Hexagonal Ti2CuPdGa2 from first principles

This crystal was built from Ti2PtPdGa2 (P-6m2) by replacing Pt by Cu.

How was it computed?
Structure relaxed by r2SCAN in our DFT code. Relaxed separately: PBEsol (our DFT code).

Computing times, on virtual CPUs of a shared AMD EPYC server
Method | k-points | One run
r2SCAN (our DFT code) | 9×9×7 | 42 s on 1 CPU
PBEsol (our DFT code) | 9×9×7 | 30 s on 1 CPU
SCAN (VASP) | 9×9×7 | not given
TM (VASP) | 9×9×7 | not given
HSE06 (our DFT code) | 7×7×6 | 44 s on 4 CPUs
PBEsol+DMFT (w2dynamics) | 14×14×10 | not given
One run is the wall time to compute the 6-atom cell from scratch, at fixed geometry with those k-points, plus any analysis of its bands, orbitals and charges, which differs between methods. DMFT's k-points and times are for primitive cells, which can have fewer atoms, and one run covers its bands and all the iterations of its loop.

The plasma energy is the unscreened one, from the bands' slopes on the Fermi surface, which was sampled on a fine grid of its own, and not on the k-mesh. It is not the plasmon's energy, which is shifted by transitions between bands. Among metals that have been measured, Drude fits to optical data mostly come within 10% of such values for simple and noble metals. They are up to about 40% lower for transition metals and their compounds, and lower still for strongly correlated ones. The mean over directions is a root mean square, and can be far from the value in any one direction: here the values in the basal plane and along c differ by a factor of up to 2.3. The resistivity is only the part that phonons cause in a perfect, ordered crystal, by the Boltzmann equation with harmonic phonons and no thermal expansion. In tests, half of 74 compounds measured 1.1 to 2 times r2SCAN's value, or 1.2 to 2.1 times PBEsol's, in part from their defects. A quarter measured more, carbides often several times as much, and a few about a third less than was computed. With a mean free path under about 3 nm a real metal's resistivity begins to saturate. That is left out, and may be why PBEsol puts titanium's and vanadium's about 25% high. The mean over directions is the inverse of the mean conductivity, and is near a polycrystal's value.

Where are the atoms?
data_Ti2CuPdGa2
_symmetry_space_group_name_H-M 'P-6m2'
_symmetry_Int_Tables_number 187
_cell_length_a 4.306
_cell_length_b 4.306
_cell_length_c 5.516
_cell_angle_alpha 90
_cell_angle_beta 90
_cell_angle_gamma 120
loop_
_atom_site_label
_atom_site_fract_x
_atom_site_fract_y
_atom_site_fract_z
Ti1 0 0 0.2501
Ga1 0.3333 0.6667 0.5
Ga2 0.6667 0.3333 0
Pd1 0.3333 0.6667 0
Cu1 0.6667 0.3333 0.5

What is known of its stability?
At 0 K, r2SCAN finds an imaginary vibration in a supercell of 192 atoms, which may only come from too few k-points, though PBEsol finds no imaginary vibration in a supercell of 192 atoms.

What does the calculation predict?
Property | Method and value
Formation energy (eV/atom) | r2SCAN gives −0.502, PBEsol gives −0.516
Volume per atom (Å³) | r2SCAN gives 14.76, PBEsol gives 14.46
Resistivity from phonons at 300 K (mean over directions), in μΩ cm | PBEsol gives 37.7
Drude plasma energy (mean over directions), in eV | r2SCAN gives 4.65, PBEsol gives 4.52

It has no band gap in r2SCAN, and the states at the Fermi level are mainly Ti d. It has none in HSE06 either. Dynamical mean-field theory (PBEsol+DMFT in w2dynamics; U = 5.1 eV and J = 0.7 eV on Pd d; U = 3.7 eV and J = 0.57 eV on Ti d) describes the paramagnet at 600 K. Such results depend on U and J. The paramagnet is a Fermi liquid. It has a mass enhancement of 1.2 and no large unscreened d moment.